Relaxed structures from a DFT study of Er on Si's site in SiC (F-43m)

They can include metastable forms and reference structures, such as a clean host or a free molecule. Learned potentials proposed many of the starting structures, and made any amorphous part.

A periodic cell (C36ErSi35, net moment 1 μB), relaxed in HSE06:
72
Lattice="0 -4.3567 8.7134 8.7134 0 4.3567 -4.3567 8.7134 0" pbc="T T T"
C -1.075 3.259 1.091
C 1.251 1.221 1.243
Si 2.217 0.01 2.208
Si 0.042 2.204 2.212
Si -2.173 4.354 2.188
Si 2.187 4.363 2.19
Si 0.004 6.523 2.18
C 1.102 -1.095 3.272
C -1.076 1.096 3.251
C 3.309 1.088 3.304
C 1.107 3.295 3.298
C -1.08 5.438 3.273
C 3.263 5.455 3.278
C 1.097 7.619 3.28
Si 0.017 0.021 4.327
Si -2.164 2.171 4.35
Si 4.376 0.001 4.375
Si 2.197 2.183 4.367
Si 6.462 2.261 4.377
Si 0.01 4.349 4.364
Si 4.34 4.386 4.373
Si -2.167 6.531 4.356
Si 2.157 6.5 4.397
C 3.278 -1.097 5.448
C 1.105 1.082 5.442
C -1.061 3.249 5.416
C -3.264 5.432 5.45
C 5.465 1.087 5.459
C 3.275 3.271 5.46
C 1.062 5.416 5.464
C 5.455 5.44 5.458
C 3.142 7.474 5.599
Si 0.021 -2.104 6.451
Si 2.192 -0.004 6.532
Si 0.009 2.162 6.529
Si 4.361 2.181 6.547
Si -2.148 4.315 6.51
Si -0.005 6.522 6.542
Si 6.524 -0.029 6.572
Si 2.176 4.348 6.551
Si 4.35 6.506 6.57
C -3.121 3.113 7.496
C 1.104 -1.11 7.624
C 5.412 -1.098 7.639
C -1.053 1.05 7.624
C 3.27 1.086 7.626
C 1.086 3.252 7.628
C 5.453 3.262 7.632
C -1.103 5.434 7.617
C 3.27 5.409 7.662
Si 2.22 -2.164 8.741
Si 6.524 -2.181 8.697
Si 0.019 -0.019 8.71
Si 4.36 -0.002 8.714
Si -2.149 2.143 8.702
Si 2.177 2.165 8.716
Si -0.028 4.339 8.692
Si 4.356 4.337 8.729
C 7.615 -1.05 9.749
C 5.395 -3.259 9.762
C 3.288 -1.054 9.807
C 1.093 1.078 9.805
C 5.455 1.07 9.766
C -1.084 3.254 9.807
C 3.27 3.251 9.82
Si 2.097 4.333 10.816
Si 4.344 -2.165 10.893
Si 6.539 0.015 10.878
Si 4.387 2.138 10.878
C 7.336 -2.984 11.691
C 5.409 -1.039 11.97
Er 8.625 -4.261 12.981

A periodic cell (C36ErSi35, charge +1), relaxed in DD-RSH-CAM:
72
Lattice="0 -4.3567 8.7134 8.7134 0 4.3567 -4.3567 8.7134 0" pbc="T T T"
C -1.082 3.267 1.101
C 1.222 1.213 1.228
Si 2.204 0.022 2.217
Si 0.028 2.2 2.213
Si -2.178 4.353 2.201
Si 2.176 4.36 2.194
Si -0.004 6.527 2.192
C 1.097 -1.091 3.276
C -1.082 1.096 3.258
C 3.3 1.092 3.303
C 1.098 3.292 3.296
C -1.088 5.442 3.281
C 3.255 5.454 3.285
C 1.084 7.622 3.282
Si 0.012 0.023 4.332
Si -2.167 2.172 4.342
Si 4.366 0.01 4.378
Si 2.191 2.187 4.369
Si 6.463 2.252 4.399
Si 0.017 4.357 4.358
Si 4.336 4.379 4.378
Si -2.169 6.542 4.359
Si 2.148 6.516 4.397
C 1.102 1.082 5.444
C -1.055 3.241 5.41
C 3.272 -1.091 5.453
C 5.451 1.09 5.468
C 3.268 3.275 5.463
C -3.273 5.436 5.455
C 1.06 5.427 5.467
C 5.447 5.443 5.465
C 3.161 7.51 5.568
Si 4.354 -2.176 6.541
Si 0.019 -2.096 6.461
Si 2.19 0.002 6.536
Si 0.02 2.165 6.528
Si -2.102 4.363 6.463
Si 6.527 -0.015 6.562
Si 4.352 2.184 6.551
Si 2.172 4.356 6.551
Si 4.343 6.521 6.572
C -3.015 3 7.381
C 1.1 -1.104 7.63
C 5.417 -1.091 7.637
C -1.052 1.05 7.614
C 3.265 1.09 7.634
C 1.082 3.257 7.631
C 5.445 3.265 7.639
C -1.109 5.441 7.625
C 3.265 5.42 7.658
Si 2.215 -2.151 8.748
Si 6.519 -2.178 8.7
Si 0.019 -0.02 8.723
Si 4.352 -0.006 8.709
Si 2.167 2.168 8.716
Si -0.025 4.344 8.696
Si 4.349 4.343 8.724
Si -2.11 2.101 8.751
C 5.394 -3.254 9.769
C 3.286 -1.052 9.813
C 7.611 -1.055 9.757
C 1.086 1.083 9.813
C 5.463 1.07 9.772
C -1.093 3.265 9.811
C 3.261 3.26 9.823
Si 4.329 2.096 10.838
Si 2.086 4.336 10.831
Si 4.342 -2.165 10.9
Si 6.536 0.002 10.884
C 7.349 -3.002 11.724
C 5.413 -1.045 11.977
Er 4.367 4.382 12.901

A periodic cell (C36ErSi35, charge -1), relaxed in DD-RSH-CAM:
72
Lattice="0 -4.3567 8.7134 8.7134 0 4.3567 -4.3567 8.7134 0" pbc="T T T"
C -1.081 3.265 1.085
C 1.277 1.266 1.27
Si 2.221 0.029 2.214
Si 0.039 2.219 2.207
Si -2.175 4.357 2.175
Si 2.186 4.371 2.189
Si 0 6.537 2.179
C -1.076 1.098 3.242
C 1.094 -1.087 3.262
C 3.313 1.095 3.31
C 1.102 3.309 3.3
C -1.088 5.445 3.267
C 3.259 5.464 3.279
C 1.092 7.626 3.274
Si 0.005 0.019 4.328
Si -2.167 2.171 4.34
Si 6.502 2.222 4.325
Si 4.38 0.005 4.376
Si 2.192 2.19 4.363
Si 0.002 4.355 4.359
Si 4.34 4.384 4.36
Si -2.18 6.534 4.355
Si 2.14 6.506 4.394
C 3.27 -1.092 5.445
C 1.1 1.088 5.436
C -1.063 3.25 5.404
C -3.271 5.437 5.443
C 5.446 5.448 5.45
C 5.463 1.092 5.454
C 3.27 3.277 5.456
C 1.047 5.415 5.462
C 3.097 7.445 5.626
Si -0.029 -2.143 6.488
Si 2.181 -0.005 6.531
Si 0.004 2.166 6.525
Si 4.362 2.182 6.536
Si -2.154 4.318 6.495
Si 2.169 4.352 6.548
Si -0.015 6.525 6.542
Si 6.51 -0.029 6.569
Si 4.332 6.5 6.574
C -3.093 3.085 7.453
C 1.101 -1.107 7.619
C 5.4 -1.097 7.641
C -1.048 1.044 7.618
C 3.263 1.093 7.62
C 1.079 3.257 7.625
C 5.45 3.266 7.625
C -1.114 5.433 7.615
C 3.264 5.402 7.667
Si 6.518 -2.18 8.707
Si 2.217 -2.149 8.74
Si 0.02 -0.022 8.708
Si 4.355 0.002 8.709
Si -2.144 2.138 8.686
Si 2.175 2.176 8.718
Si 4.353 4.335 8.733
Si -0.028 4.353 8.695
C 7.624 -1.051 9.748
C 5.393 -3.268 9.763
C 3.292 -1.042 9.806
C 1.089 1.085 9.805
C 5.453 1.066 9.753
C -1.094 3.263 9.799
C 3.265 3.254 9.819
Si 4.354 -2.16 10.892
Si 6.537 0.006 10.873
Si 4.386 2.14 10.864
Si 2.135 4.386 10.855
C 7.437 -3.081 11.79
C 5.41 -1.037 11.98
Er 8.708 -4.347 13.066

A periodic cell (C36ErSi35, net moment 1 μB), relaxed in DD-RSH-CAM:
72
Lattice="0 -4.3567 8.7134 8.7134 0 4.3567 -4.3567 8.7134 0" pbc="T T T"
C -1.075 3.258 1.091
C 1.254 1.223 1.246
Si 2.218 0.01 2.209
Si 0.043 2.204 2.213
Si -2.173 4.354 2.188
Si 2.187 4.363 2.19
Si 0.004 6.523 2.18
C 1.102 -1.095 3.272
C -1.076 1.097 3.251
C 3.309 1.088 3.304
C 1.107 3.296 3.298
C -1.08 5.438 3.273
C 3.263 5.455 3.279
C 1.097 7.619 3.28
Si 0.017 0.022 4.327
Si -2.164 2.171 4.35
Si 4.376 0.002 4.375
Si 2.197 2.183 4.367
Si 6.461 2.262 4.376
Si 0.01 4.349 4.364
Si 4.339 4.386 4.373
Si -2.167 6.531 4.356
Si 2.156 6.5 4.397
C 3.278 -1.097 5.448
C 1.105 1.082 5.442
C -1.061 3.249 5.416
C 5.466 1.086 5.459
C 3.276 3.271 5.46
C -3.264 5.432 5.45
C 1.061 5.415 5.464
C 5.455 5.44 5.458
C 3.14 7.471 5.602
Si 0.021 -2.103 6.45
Si 2.192 -0.005 6.532
Si 0.009 2.162 6.53
Si 4.362 2.181 6.547
Si -2.147 4.315 6.51
Si -0.005 6.522 6.542
Si 6.524 -0.029 6.574
Si 2.176 4.348 6.551
Si 4.35 6.505 6.57
C -3.118 3.11 7.494
C 1.105 -1.111 7.624
C 5.411 -1.098 7.639
C -1.052 1.049 7.625
C 3.27 1.085 7.626
C 1.086 3.252 7.628
C 5.453 3.262 7.633
C -1.104 5.433 7.617
C 3.271 5.408 7.663
Si 2.222 -2.163 8.742
Si 6.524 -2.181 8.697
Si 0.019 -0.02 8.71
Si 4.36 -0.002 8.714
Si -2.149 2.143 8.702
Si 2.177 2.165 8.716
Si -0.029 4.339 8.691
Si 4.356 4.337 8.729
C 7.615 -1.049 9.748
C 5.394 -3.259 9.761
C 3.288 -1.053 9.807
C 1.093 1.077 9.805
C 5.454 1.07 9.765
C -1.084 3.254 9.807
C 3.271 3.251 9.82
Si 2.096 4.334 10.815
Si 4.344 -2.165 10.893
Si 6.539 0.016 10.878
Si 4.387 2.137 10.878
C 7.333 -2.98 11.688
C 5.407 -1.038 11.97
Er 8.624 -4.259 12.98
